Relaxed structures: Ga8TeSe4S3

Hydrostatic pressure was applied to Ga8TeSe4S3. The atoms and the lattice relaxed at each pressure.

Ga8TeSe4S3 (P3m1), at 1 GPa, relaxed in HSE06+D3 (VASP):
{"group": "P3m1", "cell": {"a": 3.714, "c": 31.597}, "sites": [["Ga", "1a", 0, 0, 0.7063], ["Ga", "1a", 0, 0, 0.7836], ["Ga", "1b", "1/3", "2/3", 0.0362], ["Ga", "1b", "1/3", "2/3", 0.4618], ["Ga", "1b", "1/3", "2/3", 0.5391], ["Ga", "1b", "1/3", "2/3", 0.9594], ["Ga", "1c", "2/3", "1/3", 0.2161], ["Ga", "1c", "2/3", "1/3", 0.2934], ["S", "1b", "1/3", "2/3", 0.1844], ["S", "1b", "1/3", "2/3", 0.6747], ["S", "1c", "2/3", "1/3", 0.4301], ["Se", "1a", 0, 0, 0.9224], ["Se", "1b", "1/3", "2/3", 0.3302], ["Se", "1b", "1/3", "2/3", 0.8204], ["Se", "1c", "2/3", "1/3", 0.5759], ["Te", "1a", 0, 0, 0.081]]}

Ga8TeSe4S3 (P3m1), at 1 GPa, relaxed in rev-vdW-DF2 (VASP):
{"group": "P3m1", "cell": {"a": 3.742, "c": 31.198}, "sites": [["Ga", "1a", 0, 0, 0.7055], ["Ga", "1a", 0, 0, 0.7838], ["Ga", "1b", "1/3", "2/3", 0.037], ["Ga", "1b", "1/3", "2/3", 0.4615], ["Ga", "1b", "1/3", "2/3", 0.5398], ["Ga", "1b", "1/3", "2/3", 0.9592], ["Ga", "1c", "2/3", "1/3", 0.2153], ["Ga", "1c", "2/3", "1/3", 0.2936], ["S", "1b", "1/3", "2/3", 0.1824], ["S", "1b", "1/3", "2/3", 0.6727], ["S", "1c", "2/3", "1/3", 0.4286], ["Se", "1a", 0, 0, 0.9208], ["Se", "1b", "1/3", "2/3", 0.3318], ["Se", "1b", "1/3", "2/3", 0.822], ["Se", "1c", "2/3", "1/3", 0.5779], ["Te", "1a", 0, 0, 0.0831]]}

Ga8TeSe4S3 (P3m1), at 1 GPa, relaxed in r2SCAN+D3(BJ) (VASP):
{"group": "P3m1", "cell": {"a": 3.712, "c": 31.249}, "sites": [["Ga", "1a", 0, 0, 0.706], ["Ga", "1a", 0, 0, 0.7835], ["Ga", "1b", "1/3", "2/3", 0.0365], ["Ga", "1b", "1/3", "2/3", 0.4617], ["Ga", "1b", "1/3", "2/3", 0.5392], ["Ga", "1b", "1/3", "2/3", 0.9595], ["Ga", "1c", "2/3", "1/3", 0.216], ["Ga", "1c", "2/3", "1/3", 0.2935], ["S", "1b", "1/3", "2/3", 0.1839], ["S", "1b", "1/3", "2/3", 0.6739], ["S", "1c", "2/3", "1/3", 0.4296], ["Se", "1a", 0, 0, 0.922], ["Se", "1b", "1/3", "2/3", 0.3308], ["Se", "1b", "1/3", "2/3", 0.8208], ["Se", "1c", "2/3", "1/3", 0.5765], ["Te", "1a", 0, 0, 0.0817]]}

Ga8TeSe4S3 (P3m1), at 2 GPa, relaxed in HSE06+D3 (VASP):
{"group": "P3m1", "cell": {"a": 3.693, "c": 31.023}, "sites": [["Ga", "1a", 0, 0, 0.7056], ["Ga", "1a", 0, 0, 0.784], ["Ga", "1b", "1/3", "2/3", 0.0368], ["Ga", "1b", "1/3", "2/3", 0.4612], ["Ga", "1b", "1/3", "2/3", 0.5396], ["Ga", "1b", "1/3", "2/3", 0.9589], ["Ga", "1c", "2/3", "1/3", 0.2155], ["Ga", "1c", "2/3", "1/3", 0.2939], ["S", "1b", "1/3", "2/3", 0.1832], ["S", "1b", "1/3", "2/3", 0.6733], ["S", "1c", "2/3", "1/3", 0.4289], ["Se", "1a", 0, 0, 0.9211], ["Se", "1b", "1/3", "2/3", 0.3315], ["Se", "1b", "1/3", "2/3", 0.8216], ["Se", "1c", "2/3", "1/3", 0.5772], ["Te", "1a", 0, 0, 0.0825]]}

Ga8TeSe4S3 (P3m1), at 2 GPa, relaxed in rev-vdW-DF2 (VASP):
{"group": "P3m1", "cell": {"a": 3.72, "c": 30.769}, "sites": [["Ga", "1a", 0, 0, 0.705], ["Ga", "1a", 0, 0, 0.784], ["Ga", "1b", "1/3", "2/3", 0.0374], ["Ga", "1b", "1/3", "2/3", 0.4612], ["Ga", "1b", "1/3", "2/3", 0.5402], ["Ga", "1b", "1/3", "2/3", 0.9589], ["Ga", "1c", "2/3", "1/3", 0.215], ["Ga", "1c", "2/3", "1/3", 0.294], ["S", "1b", "1/3", "2/3", 0.1815], ["S", "1b", "1/3", "2/3", 0.6716], ["S", "1c", "2/3", "1/3", 0.4278], ["Se", "1a", 0, 0, 0.9198], ["Se", "1b", "1/3", "2/3", 0.3328], ["Se", "1b", "1/3", "2/3", 0.8228], ["Se", "1c", "2/3", "1/3", 0.5789], ["Te", "1a", 0, 0, 0.0842]]}

Ga8TeSe4S3 (P3m1), at 2 GPa, relaxed in r2SCAN+D3(BJ) (VASP):
{"group": "P3m1", "cell": {"a": 3.693, "c": 30.796}, "sites": [["Ga", "1a", 0, 0, 0.7056], ["Ga", "1a", 0, 0, 0.784], ["Ga", "1b", "1/3", "2/3", 0.0368], ["Ga", "1b", "1/3", "2/3", 0.4613], ["Ga", "1b", "1/3", "2/3", 0.5396], ["Ga", "1b", "1/3", "2/3", 0.9591], ["Ga", "1c", "2/3", "1/3", 0.2155], ["Ga", "1c", "2/3", "1/3", 0.2939], ["S", "1b", "1/3", "2/3", 0.1829], ["S", "1b", "1/3", "2/3", 0.6729], ["S", "1c", "2/3", "1/3", 0.4286], ["Se", "1a", 0, 0, 0.9209], ["Se", "1b", "1/3", "2/3", 0.3317], ["Se", "1b", "1/3", "2/3", 0.8219], ["Se", "1c", "2/3", "1/3", 0.5775], ["Te", "1a", 0, 0, 0.0828]]}

Ga8TeSe4S3 (P3m1), at 4 GPa, relaxed in HSE06+D3 (VASP):
{"group": "P3m1", "cell": {"a": 3.661, "c": 30.344}, "sites": [["Ga", "1a", 0, 0, 0.705], ["Ga", "1a", 0, 0, 0.7846], ["Ga", "1b", "1/3", "2/3", 0.0373], ["Ga", "1b", "1/3", "2/3", 0.4607], ["Ga", "1b", "1/3", "2/3", 0.5403], ["Ga", "1b", "1/3", "2/3", 0.9583], ["Ga", "1c", "2/3", "1/3", 0.2148], ["Ga", "1c", "2/3", "1/3", 0.2944], ["S", "1b", "1/3", "2/3", 0.1815], ["S", "1b", "1/3", "2/3", 0.6718], ["S", "1c", "2/3", "1/3", 0.4275], ["Se", "1a", 0, 0, 0.9195], ["Se", "1b", "1/3", "2/3", 0.333], ["Se", "1b", "1/3", "2/3", 0.8232], ["Se", "1c", "2/3", "1/3", 0.5789], ["Te", "1a", 0, 0, 0.0842]]}

Ga8TeSe4S3 (P3m1), at 4 GPa, relaxed in rev-vdW-DF2 (VASP):
{"group": "P3m1", "cell": {"a": 3.682, "c": 30.18}, "sites": [["Ga", "1a", 0, 0, 0.7045], ["Ga", "1a", 0, 0, 0.7844], ["Ga", "1b", "1/3", "2/3", 0.0378], ["Ga", "1b", "1/3", "2/3", 0.4608], ["Ga", "1b", "1/3", "2/3", 0.5407], ["Ga", "1b", "1/3", "2/3", 0.9584], ["Ga", "1c", "2/3", "1/3", 0.2145], ["Ga", "1c", "2/3", "1/3", 0.2944], ["S", "1b", "1/3", "2/3", 0.1801], ["S", "1b", "1/3", "2/3", 0.6703], ["S", "1c", "2/3", "1/3", 0.4265], ["Se", "1a", 0, 0, 0.9184], ["Se", "1b", "1/3", "2/3", 0.3341], ["Se", "1b", "1/3", "2/3", 0.8242], ["Se", "1c", "2/3", "1/3", 0.5804], ["Te", "1a", 0, 0, 0.0858]]}

Ga8TeSe4S3 (P3m1), at 4 GPa, relaxed in r2SCAN+D3(BJ) (VASP):
{"group": "P3m1", "cell": {"a": 3.66, "c": 30.187}, "sites": [["Ga", "1a", 0, 0, 0.7048], ["Ga", "1a", 0, 0, 0.7842], ["Ga", "1b", "1/3", "2/3", 0.0374], ["Ga", "1b", "1/3", "2/3", 0.4608], ["Ga", "1b", "1/3", "2/3", 0.5402], ["Ga", "1b", "1/3", "2/3", 0.9587], ["Ga", "1c", "2/3", "1/3", 0.215], ["Ga", "1c", "2/3", "1/3", 0.2943], ["S", "1b", "1/3", "2/3", 0.1815], ["S", "1b", "1/3", "2/3", 0.6714], ["S", "1c", "2/3", "1/3", 0.4274], ["Se", "1a", 0, 0, 0.9196], ["Se", "1b", "1/3", "2/3", 0.3331], ["Se", "1b", "1/3", "2/3", 0.823], ["Se", "1c", "2/3", "1/3", 0.579], ["Te", "1a", 0, 0, 0.0845]]}
